Relaxed structures: LiBaPO4

In LiBaPO4, one O atom in 24 (site 2 of 4) was replaced by N or F. All runs used one cell of 42 atoms, in which the atoms and the lattice relaxed.

LiBaPO4 (Cc), relaxed in r2SCAN+D3(BJ):
{"group": "Cc", "cell": {"a": 5.096, "b": 8.804, "c": 8.662, "beta": 90.05}, "sites": [["Ba", "4a", 0.0013, 0.4993, 0.6941], ["Li", "4a", 0.0014, 0.1665, 0.0014], ["O", "4a", 0.1387, 0.3132, 0.4507], ["O", "4a", 0.1535, 0.0255, 0.4518], ["O", "4a", 0.2154, 0.338, 0.9537], ["O", "4a", 0.4982, 0.3339, 0.7186], ["P", "4a", 0.0014, 0.1667, 0.3972]]}

N substituting for O (site 2 of 4) in LiBaPO4 (Cc), 1 in 24, spin-polarized, relaxed in HSE06:
42
Lattice="-0.0261 8.7883 0.0163 -7.8322 -4.3715 -0.0197 2.5997 -4.3856 8.627" pbc="T T T"
O -6.471 -1.637 0.159
Li -0.079 1.441 0.166
Ba -2.707 -0.049 1.514
Ba -5.198 4.493 1.621
Ba -0.052 4.448 1.661
O -5.284 1.398 1.828
O -2.698 5.744 1.898
O -0.649 1.62 2.084
P -2.612 -2.908 3.423
P -5.116 1.511 3.355
P -0.046 1.597 3.507
O -1.892 -1.589 3.749
O 0.757 0.298 3.709
O -4.433 2.841 3.721
O 0.893 2.814 3.654
O -4.228 0.331 3.804
O -4.058 -2.882 3.946
N -6.604 1.51 4.011
O -1.867 4.68 4.013
Li -0.06 -1.399 4.23
Li -5.15 -1.329 4.259
Li -2.662 2.97 4.494
O -1.165 1.721 4.557
Ba -5.337 -4.348 5.844
Ba 0.016 4.262 5.939
Ba -2.61 -0.031 5.996
O -0.078 -1.377 6.143
O -5.27 -1.304 6.192
O -3.221 -5.978 6.355
P -5.233 -1.45 7.73
P 0.018 -1.495 7.677
P -2.692 -5.935 7.805
O -1.883 -4.642 8.02
O 0.726 -2.815 8.032
O -1.796 1.633 8.038
O -4.494 -2.761 8.06
O 0.855 -0.303 8.183
O -1.409 -1.458 8.254
O -4.493 -0.245 8.336
O 1.148 2.87 8.255
Li -2.634 -2.941 8.547
Li 0.01 1.379 8.595

N substituting for O (site 2 of 4) in LiBaPO4 (Cc), 1 in 24, spin-polarized, relaxed in PBEsol:
42
Lattice="-0.0258 8.721 0.0108 -7.8041 -4.3382 -0.0222 2.596 -4.3572 8.5725" pbc="T T T"
O -6.431 -1.633 0.226
Li -0.087 1.434 0.182
Ba -2.722 -0.06 1.497
Ba -5.175 4.481 1.607
Ba -0.053 4.437 1.672
O -5.245 1.396 1.791
O -2.675 5.685 1.858
O -0.716 1.632 2.085
P -5.1 1.512 3.336
P -2.602 -2.889 3.399
P -0.051 1.593 3.491
O 0.904 2.814 3.609
O -1.893 -1.55 3.72
O 0.766 0.283 3.654
O -4.429 2.864 3.702
O -4.168 0.349 3.788
O -4.064 -2.868 3.909
N -6.598 1.47 3.956
O -1.847 4.633 4
Li -0.053 -1.4 4.17
Li -5.122 -1.298 4.212
Li -2.654 2.931 4.477
O -1.126 1.719 4.602
Ba -5.331 -4.312 5.796
Ba 0.033 4.212 5.889
Ba -2.594 -0.048 5.969
O -0.06 -1.391 6.073
O -5.246 -1.291 6.124
O -3.266 -5.971 6.321
P 0.034 -1.503 7.621
P -5.206 -1.444 7.673
P -2.685 -5.906 7.764
O -1.862 -4.604 7.94
O -4.477 -2.776 7.995
O 0.721 -2.844 7.984
O -1.774 1.588 7.976
O 0.903 -0.317 8.121
O -1.404 -1.43 8.195
O 1.136 2.856 8.203
O -4.446 -0.241 8.284
Li -2.62 -2.919 8.465
Li 0.026 1.347 8.518

N substituting for O (site 2 of 4) in LiBaPO4 (Cc), 1 in 24, spin-polarized, relaxed in r2SCAN:
42
Lattice="-0.0383 8.7184 0.0142 -7.8409 -4.3258 -0.0088 2.5998 -4.3563 8.6378" pbc="T T T"
O -6.483 -1.597 0.141
Li -0.081 1.437 0.153
Ba -2.727 -0.032 1.524
Ba -5.243 4.492 1.634
Ba -0.063 4.449 1.667
O -5.3 1.372 1.837
O -2.742 5.708 1.899
O -0.622 1.597 2.069
P -2.618 -2.88 3.429
P -5.136 1.495 3.37
P -0.044 1.58 3.505
O -1.887 -1.56 3.745
O 0.763 0.282 3.723
O -4.455 2.835 3.72
O 0.895 2.803 3.656
O -4.241 0.317 3.82
O -4.056 -2.853 3.981
O -1.871 4.635 3.999
N -6.606 1.512 4.062
Li -0.07 -1.396 4.253
Li -5.168 -1.322 4.286
O -1.179 1.702 4.541
Li -2.678 2.942 4.489
Ba -5.352 -4.332 5.876
Ba -2.634 -0.054 6.013
Ba -0.013 4.213 5.957
O -0.131 -1.374 6.164
O -5.319 -1.315 6.203
O -3.204 -5.933 6.346
P 0.004 -1.484 7.701
P -5.25 -1.437 7.746
P -2.692 -5.876 7.806
O -1.882 -4.579 8.016
O 0.728 -2.804 8.042
O -4.492 -2.74 8.076
O -1.803 1.624 8.053
O 0.855 -0.29 8.185
O -1.41 -1.444 8.315
O -4.499 -0.218 8.318
O 1.15 2.837 8.296
Li -2.644 -2.911 8.575
Li -0.01 1.364 8.617

N substituting for O (site 2 of 4) in LiBaPO4 (Cc), 1 in 24, spin-polarized, relaxed in r2SCAN+D3(BJ):
42
Lattice="-0.0363 8.6552 0.0147 -7.8163 -4.2961 -0.0126 2.5943 -4.3237 8.596" pbc="T T T"
O -6.444 -1.599 0.171
Li -0.08 1.431 0.158
Ba -2.726 -0.029 1.509
Ba -5.23 4.474 1.622
Ba -0.062 4.43 1.661
O -5.294 1.361 1.826
O -2.738 5.661 1.884
O -0.65 1.603 2.06
P -2.609 -2.858 3.411
P -5.117 1.491 3.354
P -0.049 1.572 3.487
O 0.901 2.786 3.628
O -1.872 -1.541 3.715
O 0.754 0.271 3.686
O -4.436 2.831 3.694
O -4.212 0.322 3.801
O -4.042 -2.82 3.968
N -6.584 1.497 4.048
O -1.863 4.595 3.984
Li -0.068 -1.389 4.225
Li -5.152 -1.299 4.26
O -1.164 1.694 4.543
Li -2.672 2.914 4.471
Ba -5.343 -4.298 5.836
Ba -0.014 4.167 5.927
Ba -2.625 -0.069 5.984
O -0.132 -1.368 6.128
O -5.309 -1.301 6.165
O -3.221 -5.902 6.319
P 0.015 -1.48 7.662
P -5.227 -1.428 7.706
P -2.682 -5.838 7.768
O -1.876 -4.538 7.964
O 0.741 -2.799 7.993
O -4.461 -2.729 8.021
O -1.78 1.608 7.998
O 0.873 -0.291 8.14
O -1.391 -1.438 8.288
O -4.474 -0.212 8.276
O 1.156 2.807 8.271
Li -2.631 -2.886 8.531
Li -0.003 1.346 8.573
